Relaxed structures from a DFT study of interstitial Cl in CdS (P63mc)

They can include metastable forms and reference structures, such as a clean host or a free molecule. Learned potentials proposed many of the starting structures, and made any amorphous part.

A periodic cell (Cd24ClS24, charge -1), relaxed in r2SCAN+rVV10:
49
Lattice="8.2872 0 -6.7361 -4.1436 7.1769 -6.7361 4.1436 7.1769 6.7361" pbc="T T T"
Cd 4.171 4.826 -10.077
Cd 2.106 8.346 -10.081
Cd 6.196 8.378 -10.059
Cl 4.153 7.181 -8.897
S 4.147 4.51 -7.45
S 1.824 8.489 -7.452
S 6.449 8.52 -7.435
Cd 8.205 2.451 -6.808
Cd -1.981 6.009 -6.808
Cd 2.155 6.014 -6.841
Cd 6.128 6.034 -6.844
Cd 4.126 9.463 -6.846
Cd 6.192 13.052 -6.813
S 8.286 2.487 -4.314
S -1.974 5.961 -4.313
S 2.122 5.994 -4.276
S 6.197 6.015 -4.278
S 4.137 9.534 -4.28
S 6.154 13.1 -4.317
S 4.165 2.344 -4.159
S -0.042 9.595 -4.158
S 8.344 9.611 -4.152
Cd 0.062 4.791 -3.46
Cd 8.272 4.835 -3.464
Cd 4.126 11.92 -3.463
Cd 4.165 4.769 -3.436
Cd 2.057 8.377 -3.436
Cd 6.237 8.399 -3.446
S 1.971 1.216 -0.885
S 8.255 4.711 -0.927
S -0.05 4.836 -0.923
S 4.061 4.812 -0.892
S 6.214 8.279 -0.901
S 10.375 8.277 -0.879
S 2.143 8.413 -0.891
S 0.067 12.024 -0.882
S 4.209 11.965 -0.926
Cd 6.189 5.891 -0.073
Cd 2.007 6.031 -0.066
Cd 4.223 9.586 -0.07
Cd 3.934 2.475 0.06
Cd 8.295 9.341 0.059
Cd 0.192 9.695 0.066
S 2.075 6.023 2.472
S 6.199 5.964 2.466
S 4.19 9.566 2.47
Cd 4.124 4.813 3.336
Cd 6.226 8.339 3.336
Cd 2.124 8.397 3.341

A periodic cell (Cd24ClS24, charge +1), relaxed in r2SCAN+rVV10:
49
Lattice="8.2872 0 -6.7361 -4.1436 7.1769 -6.7361 4.1436 7.1769 6.7361" pbc="T T T"
Cd 6.224 8.734 -9.765
S 2.039 8.381 -7.569
S 4.091 4.79 -7.444
S 6.195 8.439 -7.32
Cd 8.291 2.375 -6.677
Cd 2.018 6.024 -6.687
Cd 6.179 5.987 -6.686
Cd 4.053 9.612 -6.688
Cd 8.324 9.619 -6.643
Cl -2.164 6.83 -5.356
S -0.046 9.525 -4.282
S 6.295 13.22 -4.28
S 4.192 2.437 -4.207
S 2.057 6.013 -4.168
S 6.191 6.003 -4.161
S 4.111 9.55 -4.171
S 8.307 2.443 -4.148
S 8.289 9.596 -4.133
Cd 4.265 11.962 -3.542
Cd 6.238 1.224 -3.355
S -2.077 6.014 -3.44
Cd 2.018 8.41 -3.355
Cd 6.204 8.383 -3.358
Cd 0.147 4.696 -3.263
Cd 4.133 4.815 -3.338
Cd 8.255 4.838 -3.333
Cd 8.124 11.902 -3.208
Cd 2.041 13.069 -1.14
S 2.003 1.26 -1.046
S -0.119 11.875 -1.024
S 4.234 11.94 -0.989
S -0.038 4.771 -0.753
S 4.09 4.786 -0.8
S 8.262 4.809 -0.797
S 2.021 8.389 -0.836
S 6.205 8.367 -0.815
S 10.367 8.404 -0.823
Cd 4.069 2.352 -0.095
Cd 10.377 6.005 -0.079
Cd 4.109 9.58 -0.113
Cd 2.023 6.01 -0.002
Cd 6.17 5.975 -0.009
Cd 8.281 9.547 0.004
S 4.093 9.617 2.428
S 2.01 6.046 2.523
S 6.217 5.983 2.576
Cd 4.046 4.746 3.148
Cd 6.203 8.476 3.131
Cd 2.098 8.415 3.394

A periodic cell (Cd24ClS24, atomic moments summing to 0.7 μB), relaxed in r2SCAN+rVV10:
49
Lattice="8.2872 0 -6.7361 -4.1436 7.1769 -6.7361 4.1436 7.1769 6.7361" pbc="T T T"
Cl 5.006 6.708 -12.021
Cd 2.139 8.357 -10.122
Cd 4.037 4.81 -9.942
Cd 6.22 8.511 -9.922
S 6.395 5.917 -9.805
S 2.098 8.385 -7.584
S 4.033 4.769 -7.403
S 6.212 8.492 -7.378
Cd 6.212 5.99 -6.887
Cd 2.002 6.041 -6.669
Cd 4.094 9.664 -6.711
Cd 6.306 13.145 -6.719
S 6.231 6.059 -4.297
S -0.054 9.493 -4.34
S 4.242 2.42 -4.231
S 2.113 6.014 -4.152
S 4.105 9.581 -4.177
S 6.136 13.137 -4.176
S 8.309 2.517 -4.088
S 8.337 9.661 -4.143
Cd 4.227 4.822 -3.426
Cd 8.263 4.915 -3.363
Cd 2.018 8.416 -3.381
Cd 6.234 8.421 -3.437
Cd 4.083 11.966 -3.399
Cd 0.251 4.633 -3.247
S 2.089 1.343 -1.115
S -0.103 11.862 -1.101
S 4.157 4.82 -0.88
S 2.029 8.393 -0.859
S 6.218 8.393 -0.884
S 8.313 4.859 -0.827
S 10.409 8.368 -0.808
S 4.131 11.989 -0.845
S 0.057 4.685 -0.696
Cd 1.99 13.21 -0.714
Cd 4.141 2.397 -0.142
Cd 6.222 6.008 -0.051
Cd 4.123 9.57 -0.116
Cd 2.087 6.011 -0.039
Cd 8.311 9.525 -0.018
Cd 0.077 2.268 0.127
Cd 0.045 9.642 0.074
S 4.128 9.582 2.412
S 6.163 5.984 2.492
S 2.038 6.08 2.484
Cd 4.044 4.725 3.116
Cd 6.25 8.44 3.107
Cd 2.115 8.427 3.406

A periodic cell (Cd24ClS24, charge +1), relaxed in r2SCAN+rVV10:
49
Lattice="8.2872 0 -6.7361 -4.1436 7.1769 -6.7361 4.1436 7.1769 6.7361" pbc="T T T"
Cd 5.437 8.063 -9.815
S 2.12 8.373 -7.661
S 4.074 4.789 -7.575
S 6.126 8.346 -7.479
Cd 2.012 6.014 -6.754
Cd 6.164 5.923 -6.726
Cd 4.087 9.621 -6.681
S 0.69 9.986 -4.523
Cl -0.551 8.305 -4.36
S 8.171 2.476 -4.285
S 8.297 9.541 -4.285
S 4.056 2.436 -4.216
S -2.212 5.889 -4.195
S 6.201 5.982 -4.211
S 2.044 6.066 -4.223
S 4.341 9.691 -4.189
S 6.193 13.208 -4.216
Cd 6.12 1.252 -3.463
Cd 4.1 4.839 -3.453
Cd -0.021 4.86 -3.371
Cd 6.298 8.342 -3.358
Cd 8.143 11.852 -3.362
Cd 8.263 4.827 -3.344
Cd 2.448 8.371 -3.302
Cd 4.138 12.057 -3.319
S 2.079 1.22 -0.858
S 4.094 4.922 -0.923
S -0.037 4.805 -0.848
S 8.238 4.802 -0.83
S 2.051 8.407 -0.842
S 6.177 8.403 -0.838
S 10.323 8.393 -0.848
S -0.07 11.991 -0.832
S 4.079 12 -0.799
Cd 4.193 2.501 -0.428
Cd -0.008 2.397 -0.094
Cd -0.043 9.585 -0.087
Cd 2.008 6.013 -0.013
Cd 6.181 6.02 -0.026
Cd 10.289 6.009 -0.004
Cd 4.119 9.604 0.011
Cd 8.248 9.578 -0.014
Cd 2.002 13.188 0.003
S 2.018 6.031 2.517
S 6.209 5.995 2.508
S 4.122 9.64 2.537
Cd 6.15 8.386 3.339
Cd 4.079 4.969 3.415
Cd 2.074 8.426 3.36

A periodic cell (Cd24ClS24, charge +1), relaxed in r2SCAN+rVV10:
49
Lattice="8.2872 0 -6.7361 -4.1436 7.1769 -6.7361 4.1436 7.1769 6.7361" pbc="T T T"
Cd 4.187 5.008 -10.04
S 6.196 8.282 -7.823
S 4.189 4.778 -7.524
S 2.104 8.367 -7.528
Cd 4.245 9.548 -6.855
Cd 2.087 5.956 -6.756
Cd 4.151 2.395 -6.666
Cd 6.228 6.017 -6.669
Cd 0.034 9.575 -6.737
Cd 6.19 13.119 -6.67
Cl 7.842 8.911 -5.297
S -2.031 5.93 -4.326
S 4.274 9.602 -4.307
S 8.271 2.472 -4.177
S 2.09 5.946 -4.227
S 0.038 9.624 -4.161
S 6.223 13.189 -4.154
S 4.166 2.415 -4.144
S 6.187 6.018 -4.137
Cd -2.107 8.334 -3.634
Cd 2.203 8.367 -3.611
Cd 8.297 4.859 -3.351
S 8.292 9.581 -3.398
Cd 4.177 11.935 -3.351
Cd 2.1 1.233 -3.344
Cd 6.232 1.233 -3.331
Cd 0.015 4.839 -3.325
Cd 4.144 4.781 -3.313
Cd 5.921 8.246 -3.011
Cd 0.062 9.618 -1.12
S 2.212 8.364 -1.048
S -0.029 12.076 -0.947
S 2.09 1.23 -0.803
S -0.017 4.821 -0.806
S 4.127 4.797 -0.779
S 8.29 4.789 -0.827
S 4.171 11.934 -0.836
S 6.169 8.355 -0.561
S 10.397 8.365 -0.639
Cd 2.044 6.049 -0.057
Cd 2.097 13.154 -0.126
Cd 0.042 2.446 0.038
Cd 6.219 5.91 0.072
Cd 4.073 9.606 0.109
S 2.021 6.095 2.479
S 6.28 6.01 2.59
S 4.149 9.613 2.62
Cd 4.114 4.935 3.221
Cd 2.274 8.314 3.61

A periodic cell (Cd24ClS24, atomic moments summing to 0.7 μB), relaxed in r2SCAN+rVV10:
49
Lattice="8.2872 0 -6.7361 -4.1436 7.1769 -6.7361 4.1436 7.1769 6.7361" pbc="T T T"
Cd 4.207 4.819 -10.11
Cd 2.674 8.213 -9.974
S 4.158 4.853 -7.591
S 2.106 8.382 -7.563
S 6.276 8.335 -7.526
Cd 4.201 9.565 -6.752
Cd 8.247 2.355 -6.656
Cd -2.036 5.94 -6.705
Cd 6.26 5.935 -6.69
Cd 2.097 5.99 -6.662
Cl 5.658 2.828 -4.631
S 2.901 2.945 -4.54
S 0.144 9.684 -4.266
S 8.747 2.381 -4.157
S -1.99 5.963 -4.181
S 6.233 6.048 -4.167
S 1.985 6.234 -4.155
S 8.275 9.625 -4.202
S 4.223 9.682 -4.228
S 6.274 13.178 -4.231
Cd 0.084 4.759 -3.351
Cd 8.281 4.756 -3.393
Cd 4.057 4.96 -3.386
Cd 10.25 8.336 -3.351
Cd 6.224 8.416 -3.403
Cd -1.7 8.301 -3.297
Cd 2.174 8.577 -3.31
Cd 4.21 12.034 -3.319
S 4.141 4.781 -0.872
S 8.308 4.772 -0.853
S 6.165 8.306 -0.889
S 2.058 1.16 -0.779
S 0.024 4.733 -0.809
S 2.095 8.396 -0.798
S 10.326 8.372 -0.844
S 0.02 11.976 -0.835
S 4.192 11.953 -0.797
Cd 4.139 2.393 -0.06
Cd 8.196 9.596 -0.13
Cd 6.23 5.939 -0.026
Cd 2.075 5.984 -0.023
Cd 10.365 5.99 -0.035
Cd 0.026 9.59 0.013
Cd 4.186 9.557 0.052
S 2.059 5.988 2.512
S 6.255 5.957 2.518
S 3.997 9.553 2.572
Cd 4.136 4.846 3.37
Cd 6.048 8.242 3.473

A periodic cell (Cd24ClS24, atomic moments summing to 0.7 μB), relaxed in r2SCAN+rVV10:
49
Lattice="8.2872 0 -6.7361 -4.1436 7.1769 -6.7361 4.1436 7.1769 6.7361" pbc="T T T"
S 6.275 8.248 -7.728
S 2.279 8.41 -7.582
S 4.019 4.808 -7.492
Cd 6.163 5.927 -6.765
Cd 4.376 9.543 -6.765
Cd 8.092 2.393 -6.742
Cd 1.921 6.054 -6.734
Cd 8.256 9.373 -6.706
Cd 3.972 2.443 -6.646
Cl -1.076 8.152 -6.549
Cd 0.683 9.966 -6.454
S 8.366 2.398 -4.245
S 2.046 6.022 -4.2
S 6.252 5.973 -4.222
S 4.225 9.578 -4.231
S 8.3 9.573 -4.185
S 6.215 13.197 -4.165
S 4.157 2.41 -4.111
S -2.135 5.932 -4.107
S 0.213 9.782 -3.985
Cd -1.893 8.412 -3.582
Cd 6.291 1.238 -3.37
Cd 4.141 4.84 -3.427
Cd 8.334 4.779 -3.379
Cd 6.263 8.357 -3.368
Cd 4.149 11.967 -3.394
Cd -0.005 4.815 -3.34
Cd 2.191 8.384 -3.318
Cd 10.377 8.42 -3.308
Cd 8.224 11.937 -3.285
S 0.939 0.597 -1.349
S 8.267 4.749 -0.85
S 4.133 4.849 -0.884
S 4.054 11.963 -0.865
S -0.004 4.759 -0.806
S 2.074 8.285 -0.802
S 6.132 8.401 -0.847
S 10.099 8.382 -0.789
S -0.199 11.757 -0.717
Cd 6.233 6.02 -0.081
Cd 10.288 6.004 0.037
Cd 4.07 9.588 -0.032
Cd 2.061 5.923 0.085
Cd 1.897 12.861 0.116
S 6.269 5.989 2.436
S 4.096 9.643 2.478
S 2.113 6.022 2.601
Cd 6.196 8.41 3.225
Cd 4.23 5.006 3.553

A periodic cell (Cd48ClS48, charge -1), relaxed in r2SCAN+rVV10:
97
Lattice="0 0 13.4722 12.4308 7.1769 0 0 14.3539 0" pbc="T T T"
Cd 2.062 5.958 0.05
Cd 8.315 9.539 0.003
Cd 0.004 9.584 0.006
Cd 4.144 9.569 0.048
Cd 6.204 13.137 0.049
Cd 4.12 16.718 0.005
Cd 6.231 5.96 0.051
Cd 10.372 13.136 0.051
Cd 8.291 16.748 0.053
S 0.005 2.453 2.464
S 8.312 9.542 2.547
S 0.007 9.576 2.548
S 2.146 13.1 2.465
S 4.129 16.716 2.547
S 10.296 20.278 2.464
S 2.086 5.979 2.579
S 6.205 5.963 2.582
S 4.16 9.536 2.578
S 6.237 13.139 2.579
S 10.359 13.158 2.581
S 8.285 16.717 2.583
Cd 4.138 4.742 3.398
Cd 0.007 4.781 3.387
Cd 10.379 8.346 3.432
Cd 2.063 8.379 3.4
Cd 6.25 8.358 3.401
Cd 4.16 11.936 3.387
Cd 8.306 11.92 3.398
Cd 0.006 11.964 3.431
Cd 2.059 15.524 3.434
Cd 6.194 15.535 3.397
Cd 10.383 15.559 3.401
Cd 8.283 19.117 3.391
Cl 0.003 14.337 4.64
S 0.001 4.704 5.928
S 4.23 4.813 5.93
S 2.07 8.254 5.932
S 6.133 8.405 5.932
S 4.088 11.971 5.928
S 8.203 11.991 5.931
S 10.361 15.438 5.933
S 6.297 15.58 5.93
S 8.339 19.153 5.929
S 10.109 8.499 6.056
S 0.001 11.654 6.054
S 2.325 15.676 6.059
Cd 0.001 2.249 6.645
Cd 1.965 13.203 6.646
Cd 10.468 20.377 6.642
Cd 2.093 5.858 6.751
Cd 6.291 6.031 6.751
Cd 4.045 9.581 6.751
Cd 10.341 13.039 6.752
Cd 6.135 13.204 6.751
Cd 8.382 16.762 6.751
Cd 0.001 9.325 6.889
Cd 8.092 9.664 6.888
Cd 4.343 16.842 6.89
S 0.007 2.362 9.215
S 2.066 13.149 9.216
S 10.378 20.327 9.214
S 2.089 5.945 9.29
S 6.232 5.986 9.29
S 4.127 9.553 9.291
S 10.357 13.124 9.294
S 6.209 13.161 9.293
S 8.314 16.733 9.293
S 0.009 9.498 9.401
S 8.244 9.582 9.4
S 4.2 16.761 9.402
Cd 10.367 8.356 10.048
Cd 0.006 11.95 10.05
Cd 2.076 15.534 10.047
Cd 0.008 4.737 10.081
Cd 4.122 11.96 10.079
Cd 8.32 19.141 10.076
Cd 4.171 4.808 10.17
Cd 2.1 8.319 10.169
Cd 6.179 8.357 10.169
Cd 8.273 11.984 10.169
Cd 6.264 15.535 10.173
Cd 10.345 15.501 10.171
S 0.002 4.8 12.618
S 10.364 8.355 12.594
S 4.171 11.932 12.617
S 0.003 11.95 12.596
S 2.071 15.535 12.594
S 8.263 19.109 12.614
S 4.145 4.779 12.697
S 2.082 8.354 12.697
S 6.211 8.351 12.697
S 8.291 11.955 12.698
S 6.225 15.531 12.701
S 10.353 15.534 12.699
Cd 0.001 2.393 13.43
Cd 2.088 13.138 13.43
Cd 10.347 20.31 13.428

A periodic cell (Cd48ClS48, charge +1), relaxed in r2SCAN+rVV10:
97
Lattice="0 0 13.4722 12.4308 7.1769 0 0 14.3539 0" pbc="T T T"
Cl 2.012 13.964 1.396
S 0.046 2.392 2.522
S 4.111 2.384 2.502
S 2.08 5.963 2.495
S 6.246 5.974 2.467
S 0.008 9.544 2.474
S 4.157 9.546 2.463
S 8.304 9.569 2.484
S 10.357 13.148 2.462
S 6.224 13.168 2.483
S 8.294 16.745 2.482
S 10.398 20.335 2.484
Cd 4.183 4.796 3.293
Cd 2.085 8.348 3.309
Cd 6.241 8.357 3.301
Cd 10.382 8.383 3.299
Cd 8.304 11.957 3.31
Cd 12.417 11.98 3.301
S 2.075 13.15 3.296
Cd 10.355 15.524 3.293
Cd 6.213 15.573 3.304
Cd 8.31 19.137 3.306
Cd 4.338 11.841 3.444
Cd 12.26 19.003 3.483
Cd 2.085 1.552 3.722
S 4.142 4.792 5.828
S 2.072 8.348 5.837
S 6.229 8.358 5.837
S 10.35 8.367 5.828
S 8.297 11.941 5.842
S 12.423 11.98 5.835
S 6.229 15.545 5.837
S 10.342 15.525 5.826
S 8.281 19.12 5.843
S 4.157 11.94 5.974
S 12.407 19.105 6.007
S 2.066 1.251 6.181
Cd 2.067 5.963 6.692
Cd 6.218 5.972 6.674
Cd 10.306 6.001 6.693
Cd 4.147 9.503 6.681
Cd 8.286 9.556 6.686
Cd 12.318 9.638 6.726
Cd 10.348 13.149 6.691
Cd 6.265 13.171 6.681
Cd 8.299 16.736 6.683
Cd 12.418 16.659 6.681
Cd 4.249 16.803 6.74
Cd 2.068 13.131 6.757
S 2.085 5.944 9.221
S 6.22 5.955 9.207
S 10.303 6.024 9.213
S 0.002 9.472 9.203
S 4.159 9.48 9.203
S 8.297 9.563 9.216
S 12.358 9.611 9.24
S 10.37 13.141 9.216
S 6.296 13.191 9.203
S 8.308 16.737 9.214
S 2.082 13.107 9.34
S 4.232 16.773 9.251
Cd 2.076 1.288 9.792
Cd 4.293 11.877 9.901
Cd 12.303 19.048 9.89
Cd 6.255 8.333 10.042
Cd 0.009 4.811 10.092
Cd 4.16 4.8 10.101
Cd 2.08 8.328 10.066
Cd 10.342 8.383 10.123
Cd 8.321 11.941 10.064
Cd 6.262 15.548 10.102
Cd 10.343 15.517 10.066
Cd 8.274 19.119 10.054
Cd 2.079 13.068 12.289
S 2.065 1.257 12.37
S 4.25 11.883 12.467
S 12.338 19.051 12.46
S 4.143 4.748 12.623
S 0.009 4.756 12.621
S 2.073 8.337 12.595
S 6.235 8.334 12.576
S 10.383 8.378 12.647
S 8.283 11.941 12.589
S 10.346 15.517 12.592
S 6.209 15.551 12.627
S 8.306 19.126 12.584
Cd 0.056 2.362 13.443
Cd 6.225 5.945 13.399
Cd 2.077 5.951 13.439
Cd 4.155 9.524 13.385
Cd 8.278 9.556 13.425
Cd 10.356 13.125 13.402
Cd 6.223 13.159 13.414
Cd 4.096 16.695 13.413
Cd 8.297 16.744 13.419
Cd 12.427 16.705 13.401
Cd 10.379 20.331 13.413

A periodic cell (Cd48ClS48, atomic moments summing to 0.7 μB), relaxed in r2SCAN+rVV10:
97
Lattice="0 0 13.4722 12.4308 7.1769 0 0 14.3539 0" pbc="T T T"
Cd 2.05 5.95 0.003
Cd 8.313 9.553 0.022
Cd 8.296 16.768 0.003
Cd 10.465 20.288 0.042
Cd 0.093 2.308 0.053
Cl 0.845 13.874 1.429
S 2.057 6.019 2.535
S 6.168 5.955 2.522
S 4.182 9.509 2.497
S 0.007 9.629 2.516
S 6.279 13.147 2.515
S 10.348 13.212 2.52
S 4.088 16.701 2.506
S 8.247 16.734 2.535
S 8.293 9.567 2.553
S 12.429 9.68 2.596
S 10.266 20.277 2.586
Cd 4.096 4.754 3.319
Cd 10.391 8.351 3.295
Cd 6.174 15.534 3.349
Cd 10.356 15.602 3.333
Cd 8.197 4.753 3.392
Cd 6.248 8.322 3.374
Cd 2.07 8.412 3.355
Cd 8.345 11.956 3.387
Cd 12.405 12.06 3.394
Cd 2.031 1.294 3.529
Cd 4.411 11.794 3.451
Cd 12.324 19.121 3.526
S 2.249 13.05 3.625
S 10.324 8.377 5.846
S 4.12 4.815 5.86
S 8.217 4.767 5.92
S 2.063 8.364 5.887
S 6.213 8.365 5.906
S 8.291 11.955 5.918
S 12.4 12.018 5.92
S 6.206 15.545 5.883
S 10.311 15.54 5.871
S 4.218 11.906 6.016
S 2.039 1.301 6.082
S 12.316 19.105 6.079
Cd 2.06 13.156 6.602
Cd 4.191 2.453 6.726
Cd 10.242 6.027 6.74
Cd 8.282 9.562 6.743
Cd 12.32 9.632 6.724
Cd 8.268 16.739 6.749
Cd 12.395 16.666 6.72
Cd 2.062 5.976 6.75
Cd 6.172 5.982 6.752
Cd 4.129 9.501 6.78
Cd 6.259 13.187 6.775
Cd 10.333 13.181 6.775
S 12.338 9.606 9.25
S 2.071 13.153 9.203
S 12.428 16.652 9.24
S 4.221 16.788 9.244
S 2.062 5.957 9.283
S 6.197 5.977 9.286
S 10.275 6.026 9.26
S 4.141 9.53 9.304
S 8.294 9.561 9.278
S 6.242 13.17 9.3
S 10.351 13.165 9.3
S 8.294 16.748 9.282
Cd 2.063 1.272 9.804
Cd 12.361 19.099 9.816
Cd 4.156 11.949 10.011
Cd 4.133 4.794 10.143
Cd 8.258 4.777 10.134
Cd 2.066 8.341 10.127
Cd 6.239 8.361 10.114
Cd 8.299 11.94 10.117
Cd 12.419 11.966 10.146
Cd 6.232 15.557 10.137
Cd 10.345 15.552 10.145
Cd 10.347 8.371 10.19
S 2.116 1.334 12.346
S 12.333 19.023 12.356
S 6.236 8.378 12.644
S 4.149 11.949 12.59
S 8.284 11.936 12.647
S 4.151 4.793 12.67
S 2.068 8.347 12.654
S 10.395 8.348 12.714
S 12.423 11.907 12.671
Cd 2.004 13.194 12.73
S 6.23 15.546 12.662
S 10.353 15.535 12.673
S 8.32 19.156 12.663
Cd 0.006 9.581 13.445
Cd 4.14 9.555 13.428
Cd 6.212 13.147 13.449
Cd 4.132 16.727 13.433
Cd 6.239 5.985 13.459
Cd 10.36 13.13 13.463

A periodic cell (Cd24ClS24, charge -1), relaxed in r2SCAN+rVV10:
49
Lattice="8.2872 0 -6.7361 -4.1436 7.1769 -6.7361 4.1436 7.1769 6.7361" pbc="T T T"
Cd 4.2 5.068 -9.899
S 6.063 8.388 -7.884
S 2.01 8.444 -7.66
S 4.218 5.049 -7.35
Cd 4.123 9.612 -6.899
Cd 2.038 6.071 -6.765
Cd 6.224 13.085 -6.654
Cd 6.331 6.173 -6.573
Cl 8.299 7.77 -5.488
S 4.092 2.398 -4.431
S 4.294 9.579 -4.366
S 8.236 2.506 -4.273
S -2.067 6.003 -4.332
S 0.065 9.544 -4.255
S 2 5.937 -4.242
S 6.236 13.213 -4.137
S 6.093 5.931 -4.024
Cd -2.125 8.416 -3.648
Cd 2.229 8.353 -3.629
Cd 6.141 1.304 -3.482
Cd 4.032 4.68 -3.385
Cd -0.072 4.797 -3.367
Cd 8.311 4.889 -3.39
Cd 4.201 11.915 -3.406
Cd 10.331 8.305 -3.307
Cd 6.234 8.351 -3.257
Cd 0.094 11.908 -3.339
S 8.298 9.78 -3.115
S 2.259 8.393 -1.126
S 2.073 1.196 -0.927
S -0.03 4.815 -0.854
S 4.176 11.963 -0.877
S 4.035 4.802 -0.84
S 8.267 4.853 -0.844
S 0.009 11.909 -0.792
S 6.132 8.324 -0.68
S 10.464 8.262 -0.728
Cd 0.009 9.444 -0.635
Cd 8.318 9.656 -0.397
Cd 0.023 2.426 -0.07
Cd 4.096 2.43 -0.051
Cd 2.097 13.156 -0.119
Cd 6.133 5.926 0.009
Cd 1.997 6.106 0.009
Cd 4.12 9.609 0.048
S 2.218 5.901 2.577
S 6.267 5.949 2.553
S 4.073 9.567 2.568
Cd 6.228 8.397 3.242

A periodic cell (Cd24ClS24, charge -1), relaxed in r2SCAN+rVV10:
49
Lattice="8.2872 0 -6.7361 -4.1436 7.1769 -6.7361 4.1436 7.1769 6.7361" pbc="T T T"
Cd 6.175 8.382 -10.003
Cl 0.525 7.574 -8.82
S 4.084 4.919 -7.708
S 6.269 8.425 -7.485
Cd 8.19 2.449 -6.684
Cd 6.141 6.018 -6.738
Cd -2.003 6.074 -6.739
Cd 0.003 9.472 -6.648
Cd 2.06 5.925 -6.524
Cd 4.37 9.748 -6.505
S 2.289 8.432 -6.415
S 4.078 2.612 -4.502
S 6.33 13.106 -4.486
S 8.397 9.597 -4.267
S -1.986 6.036 -4.192
S 6.218 6.052 -4.208
S 8.264 2.421 -4.136
S -0.11 9.624 -4.068
Cd 6.118 1.217 -3.979
S 2.083 5.881 -3.962
S 4.353 9.828 -3.956
Cd 2.172 8.456 -3.716
Cd 8.301 4.852 -3.462
Cd 8.348 12.011 -3.504
Cd 6.324 8.439 -3.379
Cd 2.244 1.245 -3.326
Cd -0.019 4.702 -3.312
Cd 4.229 4.8 -3.274
Cd 4.289 12.226 -3.195
S 2.118 8.325 -1.026
S 8.304 4.789 -0.934
S 6.207 8.3 -0.856
S 10.315 8.408 -0.88
S 0.126 11.978 -0.883
S 1.932 1.299 -0.759
S 4.207 4.698 -0.758
S -0.059 4.823 -0.771
S 4.164 11.875 -0.652
Cd 10.419 5.95 -0.252
Cd 8.207 9.687 -0.269
Cd 2.109 5.981 -0.11
Cd 0.146 9.563 -0.091
Cd 6.275 5.939 0.032
Cd 4.114 9.459 -0.008
S 2.101 6.007 2.459
S 6.278 6.021 2.544
S 4.232 9.52 2.54
Cd 4.196 4.844 3.317
Cd 2.147 8.379 3.32

A periodic cell (Cd48ClS48, charge +1), relaxed in r2SCAN+rVV10:
97
Lattice="0 0 13.4722 12.4308 7.1769 0 0 14.3539 0" pbc="T T T"
Cd 8.292 9.557 0.005
Cd 10.346 13.077 0.061
Cd 8.226 16.767 0.084
S 4.141 2.392 2.516
S 2.059 5.963 2.507
S 6.204 5.975 2.521
S 10.323 6.004 2.513
S 0.011 9.559 2.508
S 4.17 9.589 2.504
S 8.295 9.576 2.528
S 12.429 9.592 2.522
S 2.093 13.169 2.496
S 6.212 13.166 2.518
S 10.352 13.137 2.578
S 8.274 16.756 2.596
Cd 12.421 19.168 3.228
Cd 2.064 1.204 3.332
Cd 4.133 4.781 3.349
Cd 2.116 8.355 3.28
Cd 6.224 8.367 3.329
Cd 10.361 15.542 3.336
Cd 0.003 4.788 3.404
Cd 8.274 4.807 3.382
Cd 10.371 8.39 3.356
Cd 4.149 11.972 3.356
Cd 8.26 11.955 3.37
Cd 6.189 15.544 3.374
S 2.142 8.346 5.821
S 12.414 19.287 5.768
S 2.075 1.231 5.864
S 4.133 4.81 5.882
S 8.278 4.784 5.913
S 6.239 8.365 5.86
S 10.371 8.401 5.885
S 4.13 11.966 5.889
S 8.271 11.989 5.902
S 12.412 12.001 5.936
S 6.221 15.539 5.905
S 10.418 15.586 5.888
Cd 0.107 9.7 6.306
Cd 0.008 2.414 6.712
Cd 4.156 2.415 6.671
Cd 2.069 5.987 6.741
Cd 6.203 5.987 6.714
Cd 10.327 6.015 6.708
Cd 4.178 9.566 6.675
Cd 8.289 9.589 6.678
Cd 2.074 13.199 6.683
Cd 6.193 13.151 6.744
Cd 10.33 13.197 6.735
Cd 8.311 16.73 6.673
S 0.755 9.996 8.962
Cl 11.955 15.505 9.117
S 0.023 2.432 9.247
S 4.08 2.401 9.209
S 6.208 5.938 9.246
S 10.321 5.98 9.247
S 8.35 9.49 9.208
S 4.41 9.627 9.198
S 2.082 13.143 9.223
S 8.188 16.761 9.229
S 2.102 6.008 9.276
S 10.245 13.008 9.279
S 6.232 13.185 9.274
Cd 2.051 1.188 10.078
Cd 0.004 4.827 10.099
Cd 4.143 4.758 10.094
Cd 8.267 4.779 10.122
Cd 2.526 8.327 10.148
Cd 6.347 8.293 10.108
Cd 10.425 8.383 10.091
Cd 8.162 11.799 10.122
Cd 4.163 11.986 10.074
Cd 6.1 15.582 10.082
Cd 12.387 19.322 10.193
Cd 9.621 15.159 10.418
S 4.146 4.769 12.621
S 2.095 8.368 12.612
S 6.231 8.356 12.626
S 10.367 8.385 12.617
S 8.263 11.948 12.642
S 4.145 11.952 12.598
S 12.423 11.969 12.627
S 2.061 15.538 12.609
S 6.217 15.545 12.615
S 8.28 19.123 12.641
S 12.409 19.127 12.678
S 10.293 15.507 12.762
Cd 2.077 5.96 13.448
Cd 0.006 9.535 13.434
Cd 4.175 9.576 13.448
Cd 2.093 13.151 13.446
Cd 0.009 2.4 13.462
Cd 6.208 5.97 13.465
Cd 10.323 6.009 13.464
Cd 6.199 13.158 13.464
Cd 4.136 16.728 13.455
